Relaxed structures: In3GaTeSe3

Biaxial strain was applied to In3GaTeSe3 in the (0001) plane. Positive strain is tensile. Indices refer to the conventional cell of the ordered crystal (P3m1). The atoms and the rest of the lattice relaxed, so that the only stress is the imposed one.

In3GaTeSe3 (P3m1), -1.2% biaxial strain in the (0001) plane, relaxed in PBE+D3(BJ) (VASP):
{"group": "P3m1", "cell": {"a": 4.001, "c": 16.735}, "sites": [["Ga", "1a", 0, 0, 0.9245], ["In", "1a", 0, 0, 0.0809], ["In", "1c", "2/3", "1/3", 0.4139], ["In", "1c", "2/3", "1/3", 0.5807], ["Se", "1a", 0, 0, 0.3362], ["Se", "1a", 0, 0, 0.6592], ["Se", "1b", "1/3", "2/3", 0.159], ["Te", "1b", "1/3", "2/3", 0.8457]]}

In3GaTeSe3 (P3m1), +1.2% biaxial strain in the (0001) plane, relaxed in PBE+D3(BJ) (VASP):
{"group": "P3m1", "cell": {"a": 4.098, "c": 16.443}, "sites": [["Ga", "1a", 0, 0, 0.9233], ["In", "1a", 0, 0, 0.0829], ["In", "1c", "2/3", "1/3", 0.412], ["In", "1c", "2/3", "1/3", 0.5821], ["Se", "1a", 0, 0, 0.3363], ["Se", "1a", 0, 0, 0.6587], ["Se", "1b", "1/3", "2/3", 0.1588], ["Te", "1b", "1/3", "2/3", 0.8458]]}

In3GaTeSe3 (P3m1), +2.4% biaxial strain in the (0001) plane, relaxed in PBE+D3(BJ) (VASP):
{"group": "P3m1", "cell": {"a": 4.146, "c": 16.262}, "sites": [["Ga", "1a", 0, 0, 0.9226], ["In", "1a", 0, 0, 0.0842], ["In", "1c", "2/3", "1/3", 0.4108], ["In", "1c", "2/3", "1/3", 0.5831], ["Se", "1a", 0, 0, 0.3361], ["Se", "1a", 0, 0, 0.6586], ["Se", "1b", "1/3", "2/3", 0.159], ["Te", "1b", "1/3", "2/3", 0.8456]]}

In3GaTeSe3 (P3m1), +2.4% biaxial strain in the (0001) plane, other dimensions held, relaxed in PBE+D3(BJ) (VASP):
{"group": "P3m1", "cell": {"a": 4.146, "c": 16.592}, "sites": [["Ga", "1a", 0, 0, 0.9238], ["In", "1a", 0, 0, 0.0828], ["In", "1c", "2/3", "1/3", 0.4123], ["In", "1c", "2/3", "1/3", 0.5818], ["Se", "1a", 0, 0, 0.3386], ["Se", "1a", 0, 0, 0.6562], ["Se", "1b", "1/3", "2/3", 0.1566], ["Te", "1b", "1/3", "2/3", 0.8479]]}
